Relaxed structures: Li

The crystal structure of Li was changed from R-3m to I-43d or fcc. The composition was held, and the atoms and the lattice relaxed within each structure's symmetry.

Li (R-3m), relaxed in LDA (Quantum ESPRESSO):
{"group": "R-3m", "cell": {"a": 2.992, "c": 21.89}, "sites": [["Li", "3a", 0, 0, 0], ["Li", "6c", 0, 0, 0.2222]]}

Li (R-3m), relaxed in PBE+D3 (CP2K):
{"group": "R-3m", "cell": {"a": 2.99, "c": 21.872}, "sites": [["Li", "3a", 0, 0, 0], ["Li", "6c", 0, 0, 0.2222]]}

Li (Im-3m), relaxed in PBE+D3 (CP2K):
{"group": "Im-3m", "cell": {"a": 3.368}, "sites": [["Li", "2a", 0, 0, 0]]}

Li (Fm-3m), relaxed in PBE+D3 (CP2K):
{"group": "Fm-3m", "cell": {"a": 4.225}, "sites": [["Li", "4a", 0, 0, 0]]}
